Crystal record: TaNi2Cu (I4/mmm)

This crystal was built from HfNi2Cu (I4/mmm) by replacing Hf by Ta.

r2SCAN: meta-GGA DFT (our DFT code), gave the structure
HSE06: hybrid DFT (our DFT code), relaxed for itself

Computing times, on virtual CPUs of a shared AMD EPYC server
Method | k-points | One run
r2SCAN (our DFT code) | 13×13×13 | 45 s on 1 CPU
LAK (VASP) | 13×13×13 | not given
r2SCAN-L (VASP) | 13×13×13 | not given
HSE06 (our DFT code) | 11×11×11 | 29 s on 8 CPUs
One run is the wall time to compute the 4-atom cell from scratch, at fixed geometry with those k-points, plus any analysis of its bands, orbitals and charges, which differs between methods.

The properties listed below are for a state with no moment on Ni. The plasma energy is the unscreened one, from the bands' slopes on the Fermi surface, which was sampled on a fine grid of its own, and not on the k-mesh. It is not the plasmon's energy, which is shifted by transitions between bands. Among metals that have been measured, Drude fits to optical data mostly come within 10% of such values for simple and noble metals. They are up to about 40% lower for transition metals and their compounds, and lower still for strongly correlated ones. The mean over directions is a root mean square. Spin-orbit coupling can matter with Ta: in tests on metals with 5d elements, it lowered the plasma energy by 5% typically and 17% at most. The resistivity is only the part that phonons cause in a perfect, ordered crystal, by the Boltzmann equation with harmonic phonons and no thermal expansion. In tests, half of 74 compounds measured 1.1 to 2 times r2SCAN's value, or 1.2 to 2.1 times PBEsol's, in part from their defects. A quarter measured more, carbides often several times as much, and a few about a third less than was computed. Spin-orbit coupling is left out, and can matter with Ta: in tests with Ta, W, Re, Ir and Pt, leaving it out put the resistivity 4 to 36% low. The mean over directions is the inverse of the mean conductivity, and is near a polycrystal's value. HSE06 tends to make a metal's bands too wide and its moments too large, so a GGA is often nearer to measurement.

Formation energy (eV/atom): r2SCAN gives −0.186, HSE06 gives −0.150
Volume per atom (Å³): r2SCAN gives 12.35, HSE06 gives 12.38
Resistivity from phonons at 300 K (mean over directions), in μΩ cm: r2SCAN gives 38.8
Drude plasma energy (mean over directions), in eV: r2SCAN gives 2.56

It has no band gap in r2SCAN, and the states at the Fermi level are mainly Ni d and Ta d. It has none in HSE06 either.

At 0 K, r2SCAN finds no imaginary vibration in a supercell of 500 atoms.

The crystal is tetragonal, I4/mmm (No. 139), with a = 3.716 Å, c = 7.154 Å. Its sites are Ni 4d (0, 1/2, 1/4); Cu 2b (0, 0, 1/2); Ta 2a (0, 0, 0).